Monoclinic In4Al2NP5 from first principles

The starting structure is that of InP (F-43m), with 1/3 of the In replaced by Al and 1/6 of the P replaced by N in one ordered arrangement.

Method
We optimised the atoms and lattice with plane-wave r2SCAN in VASP, keeping the symmetry. We then ran the hybrid HSE06 (VASP) on the result. For comparison we relaxed it with PBEsol (VASP) and the machine-learned potential MACE-MPA-0.

Computing times, on virtual CPUs of a shared Intel Xeon server
Method | k-points | One run
r2SCAN (VASP) | 4×7×3 | not given
r2SCAN (GPAW) | 4×7×3 | 19 min on 8 CPUs
PBEsol (VASP) | 4×7×3 | not given
HSE06 (VASP) | 6×8×4 | not given
MACE-MPA-0 | n/a | under 1 s on 1 CPU
One run is the wall time to compute the 12-atom cell from scratch, at fixed geometry with those k-points, plus any analysis of its bands, orbitals and charges, which differs between methods. HSE06 (VASP) takes its exact exchange from every second k-point along each axis.

The formation energy's elemental references include orthorhombic P.

Structure
The crystal is monoclinic (Pm). Its primitive cell in extended XYZ format, in Å:
12
Lattice="6.8595 0 -0.0177 0 3.9639 0 -0.0251 0 9.7181" pbc="T T T"
N 4.572 0 0.771
Al 2.3 0 6.554
Al 5.672 1.982 6.395
P 3.454 1.982 7.273
P 6.811 0 7.138
P 5.63 1.982 4.043
P 2.349 0 4.201
P 1.15 1.982 0.827
In 6.652 0 -0.001
In 3.626 1.982 0.108
In 1.128 1.982 3.335
In 4.56 0 2.964

Al has 4 P at 2.35 to 2.42 Å.

Properties
Property | r2SCAN | HSE06 | PBEsol | MACE-MPA-0
Band gap (eV) | 0.09 | 0.49 | 0.00 | n/a
Formation energy (eV/atom) | −0.380 | n/a | −0.231 | −0.250
Volume per atom (Å³) | 22.02 | n/a | 21.83 | 22.43

The r2SCAN gap is so narrow that the bands may be crossed or inverted.

Stability
At 0 K, MACE-MPA-0 finds no imaginary vibration in a supercell of 48 atoms.